Relaxed structures: CuO

Films of CuO with (100) faces were cut to different thicknesses. Each has the bulk's composition, and bare surfaces. The in-plane lattice was held at the bulk's, and all atoms relaxed.

The (100) surface of CuO (I4/m), 3.4 Å film, relaxed in r2SCAN:
8
Lattice="6.8246 0 0 0 3.8724 0 0 0 15.1189" pbc="T T F"
Cu 2.321 0 6.815
O 2.403 1.936 6.823
O 4.292 0 7.218
Cu 4.178 1.936 7.345
Cu 6.059 0 7.774
O 5.945 1.936 7.901
O 1.009 0 8.296
Cu 1.091 1.936 8.304

The (100) surface of CuO (I4/m), 3.4 Å film, relaxed in PBEsol:
8
Lattice="6.8453 0 0 0 3.8415 0 0 0 15.1189" pbc="T T F"
Cu 2.326 0 6.819
O 2.415 1.921 6.824
O 4.314 0 7.207
Cu 4.179 1.921 7.385
Cu 6.089 0 7.734
O 5.954 1.921 7.912
O 1.007 0 8.295
Cu 1.097 1.921 8.3

The (100) surface of CuO (I4/m), 6.8 Å film, relaxed in r2SCAN:
16
Lattice="6.8246 0 0 0 3.8724 0 0 0 18.5414" pbc="T T F"
Cu 2.327 0 6.742
O 2.353 1.936 6.834
O 4.314 0 7.205
Cu 4.153 1.936 7.36
Cu 6.103 0 7.818
O 5.882 1.936 8.09
O 1.093 0 8.295
Cu 1.411 1.936 8.541
Cu 5.413 1.936 10
O 5.731 0 10.247
O 0.943 1.936 10.451
Cu 0.721 0 10.723
Cu 2.671 1.936 11.181
O 2.511 0 11.337
O 4.472 1.936 11.707
Cu 4.497 0 11.799

The (100) surface of CuO (I4/m), 6.8 Å film, relaxed in PBEsol:
16
Lattice="6.8453 0 0 0 3.8415 0 0 0 18.5414" pbc="T T F"
Cu 2.329 0 6.721
O 2.351 1.921 6.827
O 4.317 0 7.221
Cu 4.132 1.921 7.408
Cu 6.115 0 7.809
O 5.871 1.921 8.109
O 1.08 0 8.262
Cu 1.424 1.921 8.538
Cu 5.421 1.921 10.004
O 5.766 0 10.279
O 0.975 1.921 10.432
Cu 0.73 0 10.732
Cu 2.713 1.921 11.133
O 2.528 0 11.32
O 4.495 1.921 11.714
Cu 4.516 0 11.821

The (100) surface of CuO (I4/m), 10.3 Å film, relaxed in r2SCAN:
24
Lattice="6.8246 0 0 0 3.8724 0 0 0 21.9639" pbc="T T F"
Cu 2.327 0 6.752
O 2.356 1.936 6.845
O 4.33 0 7.183
Cu 4.163 1.936 7.344
Cu 6.123 0 7.801
O 5.893 1.936 8.07
O 1.1 0 8.33
Cu 1.454 1.936 8.567
Cu 5.396 1.936 9.949
O 5.636 0 10.267
O 0.985 1.936 10.441
Cu 0.686 0 10.71
Cu 2.726 1.936 11.254
O 2.427 0 11.523
O 4.601 1.936 11.697
Cu 4.841 0 12.015
Cu 1.958 0 13.397
O 2.312 1.936 13.633
O 4.343 0 13.894
Cu 4.114 1.936 14.163
Cu 6.074 0 14.62
O 5.907 1.936 14.781
O 1.056 0 15.119
Cu 1.085 1.936 15.212

The (100) surface of CuO (I4/m), 10.3 Å film, relaxed in PBEsol:
24
Lattice="6.8453 0 0 0 3.8415 0 0 0 21.9639" pbc="T T F"
Cu 2.334 0 6.754
O 2.357 1.921 6.856
O 4.342 0 7.176
Cu 4.154 1.921 7.377
Cu 6.143 0 7.78
O 5.895 1.921 8.07
O 1.089 0 8.306
Cu 1.469 1.921 8.58
Cu 5.395 1.921 9.932
O 5.658 0 10.283
O 1.009 1.921 10.44
Cu 0.668 0 10.733
Cu 2.754 1.921 11.231
O 2.414 0 11.524
O 4.61 1.921 11.681
Cu 4.873 0 12.032
Cu 1.953 0 13.384
O 2.334 1.921 13.658
O 4.373 0 13.894
Cu 4.125 1.921 14.184
Cu 6.114 0 14.586
O 5.926 1.921 14.788
O 1.065 0 15.108
Cu 1.089 1.921 15.21
